Relaxed structures: LiZrPtGa

In LiZrPtGa, a fraction x of the Pt atoms was replaced by Pd. Every composition used one cell of 12 atoms with 3 of these sites, and the atoms and the lattice relaxed.

LiZrPtGa (started in F-43m), relaxed in BLYP (VASP):
{"group": "I-4m2", "cell": {"a": 4.556, "c": 6.442}, "sites": [["Ga", "2c", 0, 0.5, 0.25], ["Li", "2b", 0, 0, 0.5], ["Pt", "2a", 0, 0, 0], ["Zr", "2d", 0, 0.5, 0.75]]}

LiZrPtGa (F-43m), relaxed in r2SCAN+D3(BJ)-ATM (our DFT code):
{"group": "F-43m", "cell": {"a": 6.289}, "sites": [["Ga", "4c", 0.25, 0.25, 0.25], ["Li", "4b", 0, 0, 0.5], ["Pt", "4a", 0, 0, 0], ["Zr", "4d", 0.25, 0.25, 0.75]]}

LiZrPtGa (started in F-43m), relaxed in MS-B86bl (VASP):
{"group": "Imm2", "cell": {"a": 4.454, "b": 4.455, "c": 6.317}, "sites": [["Ga", "2b", 0, 0.5, 0.25], ["Li", "2a", 0, 0, 0], ["Pt", "2a", 0, 0, 0.5], ["Zr", "2b", 0, 0.5, 0.75]]}

Li3Zr3PdPt2Ga3 (Imm2), relaxed in PBEsol (our DFT code):
{"group": "Imm2", "cell": {"a": 4.431, "b": 13.293, "c": 6.267}, "sites": [["Ga", "2b", 0, 0.5, 0.2473], ["Ga", "4d", 0, 0.1657, 0.2513], ["Li", "2a", 0, 0, 0.9995], ["Li", "4d", 0, 0.3322, 0.0003], ["Pd", "2a", 0, 0, 0.4994], ["Pt", "4d", 0, 0.3332, 0.5003], ["Zr", "2b", 0, 0.5, 0.7505], ["Zr", "4d", 0, 0.1664, 0.7497]]}

Li3Zr3PdPt2Ga3 (Imm2), relaxed in BLYP (VASP):
{"group": "Imm2", "cell": {"a": 4.554, "b": 13.66, "c": 6.44}, "sites": [["Ga", "2b", 0, 0.5, 0.7545], ["Ga", "4d", 0, 0.1651, 0.7478], ["Li", "2a", 0, 0, 0.0021], ["Li", "4d", 0, 0.3325, 0.9989], ["Pd", "2a", 0, 0, 0.5003], ["Pt", "4d", 0, 0.3331, 0.4998], ["Zr", "2b", 0, 0.5, 0.2508], ["Zr", "4d", 0, 0.1669, 0.2497]]}

Li3Zr3PdPt2Ga3 (Imm2), relaxed in r2SCAN+D3(BJ)-ATM (our DFT code):
{"group": "Imm2", "cell": {"a": 4.444, "b": 13.332, "c": 6.286}, "sites": [["Ga", "2b", 0, 0.5, 0.2475], ["Ga", "4d", 0, 0.1658, 0.2512], ["Li", "2a", 0, 0, 0.9996], ["Li", "4d", 0, 0.3323, 0.0002], ["Pd", "2a", 0, 0, 0.4992], ["Pt", "4d", 0, 0.3331, 0.5004], ["Zr", "2b", 0, 0.5, 0.7505], ["Zr", "4d", 0, 0.1664, 0.7497]]}

Li3Zr3PdPt2Ga3 (Imm2), relaxed in MS-B86bl (VASP):
{"group": "Imm2", "cell": {"a": 4.457, "b": 13.368, "c": 6.31}, "sites": [["Ga", "2b", 0, 0.5, 0.754], ["Ga", "4d", 0, 0.1665, 0.7487], ["Li", "2a", 0, 0, 0.9998], ["Li", "4d", 0, 0.3333, 0.9995], ["Pd", "2a", 0, 0, 0.501], ["Pt", "4d", 0, 0.3332, 0.4995], ["Zr", "2b", 0, 0.5, 0.2507], ["Zr", "4d", 0, 0.1667, 0.2496]]}

Li3Zr3Pd2PtGa3 (Imm2), relaxed in PBEsol (our DFT code):
{"group": "Imm2", "cell": {"a": 4.428, "b": 13.283, "c": 6.263}, "sites": [["Ga", "2b", 0, 0.5, 0.7473], ["Ga", "4d", 0, 0.1676, 0.7514], ["Li", "2a", 0, 0, 0.9994], ["Li", "4d", 0, 0.3344, 0.0003], ["Pd", "4d", 0, 0.3335, 0.5003], ["Pt", "2a", 0, 0, 0.4993], ["Zr", "2b", 0, 0.5, 0.2505], ["Zr", "4d", 0, 0.1669, 0.2498]]}

LiZrPdGa (I-4m2), relaxed in r2SCAN (our DFT code):
{"group": "I-4m2", "cell": {"a": 4.456, "c": 6.301}, "sites": [["Ga", "2d", 0, 0.5, 0.75], ["Li", "2b", 0, 0, 0.5], ["Pd", "2a", 0, 0, 0], ["Zr", "2c", 0, 0.5, 0.25]]}

LiZrPdGa (started in I-4m2), relaxed in PBEsol (our DFT code):
{"group": "F-43m", "cell": {"a": 6.258}, "sites": [["Ga", "4c", 0.25, 0.25, 0.25], ["Li", "4a", 0, 0, 0], ["Pd", "4b", 0, 0, 0.5], ["Zr", "4d", 0.25, 0.25, 0.75]]}

LiZrPdGa (I-4m2), relaxed in r2SCAN+D3(BJ)-ATM (our DFT code):
{"group": "I-4m2", "cell": {"a": 4.44, "c": 6.278}, "sites": [["Ga", "2c", 0, 0.5, 0.25], ["Li", "2a", 0, 0, 0], ["Pd", "2b", 0, 0, 0.5], ["Zr", "2d", 0, 0.5, 0.75]]}
